Triclinic Hg2Mg5ZnS4Se4 from first principles

This crystal was modelled from HgZn3S2Se2 (Cm; itself made from ZnS by substitution) by replacing 83.3% of the Zn by Mg in an ordered pattern.

How was it computed?
The geometry is from PBE (VASP, 450 eV cutoff). Single-point runs followed with the hybrid HSE06@PBE (GPAW).

Computing times, on virtual CPUs of a shared server
Method | k-points | One run
PBE (VASP) | 4×4×4 | not given
HSE06@PBE (GPAW) | 2×2×2 | 3.7 min on 4 CPUs
One run is the wall time to compute the 16-atom cell from scratch, at fixed geometry with those k-points, plus any analysis of its bands, orbitals and charges, which differs between methods.

Spin-orbit coupling is left out of the properties listed below, though the crystal holds Hg. The formation energy's elemental references include the S8 molecule.

Where are the atoms?
The crystal is triclinic (P1). Its primitive cell in extended XYZ format, in Å:
16
Lattice="-6.8915 2.0836 0.0147 0.0009 8.3374 0.0003 1.2677 -4.1688 -7.0706" pbc="T T T"
S -3.098 -2.138 -6.564
S -3.081 2.136 -6.567
S -0.051 0.008 -4.991
S -0.135 4.161 -4.997
Mg -5.544 6.233 -6.952
Mg -5.514 2.103 -6.96
Mg -2.465 -0.001 -5.391
Mg -3.189 6.262 -1.689
Mg -3.175 2.074 -1.678
Zn -2.468 4.167 -5.395
Se -3.69 0.002 -3.114
Se -3.639 4.167 -3.158
Se -0.654 6.251 -1.221
Se -0.623 2.087 -1.199
Hg 0.545 -2.094 -3.605
Hg 0.589 2.094 -3.583

What does the calculation predict?
Method | Band gap (eV) | Formation energy (eV/atom) | Volume per atom (Å³)
PBE | 1.37 | −0.950 | 25.38
HSE06@PBE | 2.28 | n/a | n/a

In PBE the gap is direct in this ordered cell; the valence edge is mainly S p and Se p.

What is known of its stability?
At 0 K, the machine-learned potential PET-OMat-S+D3(BJ) finds no imaginary vibration at the zone centre. Its PBE energy of mixing from HgZn3S2Se2 and HgMg3S2Se2 in the Cm structure is +9 meV/atom.